Ti3Cr3C4 (P3m1)

The starting structure is that of Ti3C2 (P6_3/mmc), with 1/2 of the Ti replaced by Cr in one ordered arrangement.

Method
The geometry is from PBEsol (our DFT code, 420 eV cutoff) under symmetry constraints. Values from the hybrid HSE06 (our DFT code) and the machine-learned potential PET-OMat-S follow a separate relaxation.

Computing times, on virtual CPUs of a shared AMD EPYC server
Method | k-points | One run
PBEsol (our DFT code) | 11×11×2 | 78 s on 1 CPU
mBEEF (VASP) | 11×11×2 | not given
r2SCAN (VASP) | 11×11×2 | not given
HSE06 (our DFT code) | 10×10×2 | 2.9 min on 6 CPUs
PET-OMat-S | n/a | under 1 s on 1 CPU
One run is the wall time to compute the 10-atom cell from scratch, at fixed geometry with those k-points, plus any analysis of its bands, orbitals and charges, which differs between methods.

A machine-learned potential finds that this structure, once disturbed, distorts and gains at least 90 meV per atom. The formation energy's elemental references include diamond-cubic C. HSE06 tends to make a metal's bands too wide and its moments too large, so a GGA is often nearer to measurement. The density of states is a broadened average over interpolated bands, and can be 20% or more from the value at the Fermi level itself. The spins were started parallel, and another order may lie lower.

Structure
The crystal is trigonal (P3m1). Its primitive cell in extended XYZ format, in Å:
10
Lattice="2.9714 0 0 -1.4857 2.5733 0 0 0 14.0019" pbc="T T T"
C 1.486 0.858 12.657
C 0 1.716 5.955
C 1.486 0.858 8.242
C 0 1.716 0.987
Ti 1.486 0.858 4.877
Ti 1.486 0.858 2.115
Ti 0 1.716 9.332
Cr 0 1.716 11.859
Cr 0 0 13.886
Cr 0 0 7.101

Properties
Method | Formation energy (eV/atom) | Spin moment per atom (μB) | Volume per atom (Å³) | Density of states at E_F (states/eV per atom)
PBEsol | −0.260 | 0.09 | 10.71 | 0.91
HSE06 | n/a | 0.64 | n/a | 0.13
PET-OMat-S | −0.259 | n/a | 11.01 | n/a

It has no band gap in PBEsol, and the states at the Fermi level are mainly Cr d and Ti d. It has none in HSE06 either. WC in the program GPAW has no result, as it didn't converge within the allowed steps. Local-orbital LDA in the program CP2K has no result, as it failed a test of convergence.

Stability
At 0 K, PET-OMat-S finds it unstable, with imaginary vibration at the zone centre (down to 66i cm⁻¹).